Magnetic moments of Sc3Fe4IrC2 (P4/mbm)

The starting structure is that of Sc3Ir5B2 (P4/mbm), with the Ir on one of its sites replaced by Fe, and B replaced by C.

VASP relaxed the atoms and the lattice in PBE, with PBE PAW potentials (C, Sc_sv, Fe_pv, Ir), a 520 eV cutoff, Gaussian smearing of 0.1 eV and 3×3×9 k-points along the computed cell's own vectors. The spins are collinear and spin–orbit coupling is left out, so no moment has an orbital part. An atom's moment is the part within a sphere round it, so the atoms' moments needn't add up to the cell's. In a test, a search of spin orders like the one below ended with antiparallel spins for three in four known antiferromagnets, and with parallel ones for seven in eight ferromagnets.

Computing times, on virtual CPUs of a shared Intel Xeon server
Method | k-points | Work | Runs | Total CPU time
PBE (VASP) | 3×3×9 | 1 cell of 20 atoms, relaxed | 4 | 4 h
A total includes any relaxation, mostly from another method's geometry, and further runs for band edges, spin states, other properties or references, whose cells and meshes can differ.

The PBE formation energy is against the pure elements, each relaxed by the same method, and has no fitted corrections. In a test on known compounds, such values lay typically 0.05 eV per atom from measured enthalpies, and over 0.18 in one case of ten. It doesn't show whether the crystal is stable against other compounds.

Property | Method and value
Net spin moment of the 20-atom cell | PBE gives 2.45 μB
Formation energy | PBE gives −0.133 eV/atom
Volume | PBE gives 12.40 Å³ per atom

In PBE the state given has parallel spins, and no gap or one of under 0.1 eV. Its spins started with sizes of 3 μB on Fe. The crystal was first relaxed from a start with parallel spins, and two other patterns of signs were then tried at that geometry. The first state is the one given. The nearest other had antiparallel spins that don't cancel, with a net moment of 0.16 μB for this cell, and lay 6 meV per atom of Fe above it. So small a difference leaves the true order open. The relaxation kept the symmetry of the atoms and their starting spins. Any distortions of under 0.02 Å were then averaged out.

The crystal is tetragonal (P4/mbm). Its 20-atom cell in POSCAR format:
Sc3Fe4IrC2
1.0
9.2467 0 0
0 9.2467 0
0 0 2.9013
C Sc Fe Ir
4 6 8 2
Direct
0.6323 0.1323 0
0.3677 0.8677 0
0.8677 0.6323 0
0.1323 0.3677 0
0.1807 0.6807 0
0.8193 0.3193 0
0.3193 0.1807 0
0.6807 0.8193 0
0 0 0
0.5 0.5 0
0.0753 0.2315 0.5
0.9247 0.7685 0.5
0.7685 0.0753 0.5
0.4247 0.7315 0.5
0.2315 0.9247 0.5
0.5753 0.2685 0.5
0.7315 0.5753 0.5
0.2685 0.4247 0.5
0 0.5 0.5
0.5 0 0.5

Spin moments in μB, in the same order of atoms:
PBE: −0.02 −0.02 −0.02 −0.02 −0.06 −0.06 −0.06 −0.06 −0.08 −0.08 0.39 0.39 0.39 0.39 0.39 0.39 0.39 0.39 −0.01 −0.01